Relaxed structures: Fe2RuGa

In Fe2RuGa, every Ga atom was replaced by Zn, Cd or Pb. Each began in the structure of Fe2RuGa, and the atoms and the lattice relaxed within its symmetry.

Fe2RuPb (Fm-3m), held on the lattice of Fe2RuGa, spin-polarized, relaxed in PBEsol (VASP):
{"group": "Fm-3m", "cell": {"a": 5.828}, "sites": [["Fe", "8c", 0.25, 0.25, 0.25], ["Pb", "4b", 0, 0, 0.5], ["Ru", "4a", 0, 0, 0]]}
